Ba2MgBr6 (P-3m1)

This crystal was derived from Ca2MgF6 (P-3m1; itself made from CaF2 by substitution) by replacing Ca by Pb, then replacing Pb by Ba, then replacing F by Br.

Method
PBE: plane-wave DFT (GPAW), gave the structure
r2SCANh: hybrid DFT (VASP), at the PBE geometry
PET-MAD-S 1.6: machine-learned potential, relaxed for itself

Computing times, on virtual CPUs of a shared server
Method | k-points | One run
PBE (GPAW) | 6×6×2 | 2.4 min on 2 CPUs
GLLB-SC (GPAW) | 6×6×2 | 4.8 min on 2 CPUs
r2SCANh (VASP) | 3×3×1 | not given
PET-MAD-S 1.6 | n/a | under 1 s on 1 CPU
One run is the wall time to compute the 9-atom cell from scratch, at fixed geometry with those k-points, plus any analysis of its bands, orbitals and charges, which differs between methods.

A machine-learned potential finds that this structure, once disturbed, distorts and gains at least 61 meV per atom. The formation energy's elemental references include the Br2 molecule.

Structure
The crystal is trigonal (P-3m1). Its primitive cell in JSON:
{"lattice_angstrom": [[5.4924, 0.0, 0.0], [-2.7462, 4.7566, 0.0], [0.0, 0.0, 12.1254]], "species": ["Br", "Br", "Br", "Br", "Br", "Br", "Mg", "Ba", "Ba"], "fractional": [[0.3333, 0.6667, 0.5488], [0.0, 0.0, 0.7151], [0.0, 0.0, 0.2849], [0.6667, 0.3333, 0.4512], [0.6667, 0.3333, 0.9056], [0.3333, 0.6667, 0.0944], [0.0, 0.0, 0.5], [0.3333, 0.6667, 0.8116], [0.6667, 0.3333, 0.1884]]}

Properties
Property | Method and value
Band gap (eV) | PBE gives 2.68, r2SCANh gives 3.92
Formation energy (eV/atom) | PBE gives −1.963, PET-MAD-S 1.6 gives −2.261
Volume per atom (Å³) | PBE gives 35.20, PET-MAD-S 1.6 gives 34.17
Harmonic-mean electron mass (m_e) | PBE gives 0.428

In PBE the gap is indirect; the valence edge is mainly Br p; the conduction edge is mainly Mg s and Br s. GLLB-SC in the program GPAW disagrees on the band gap, giving 5.76 eV.

Stability
At 0 K, PET-MAD-S 1.6 finds it unstable against strain.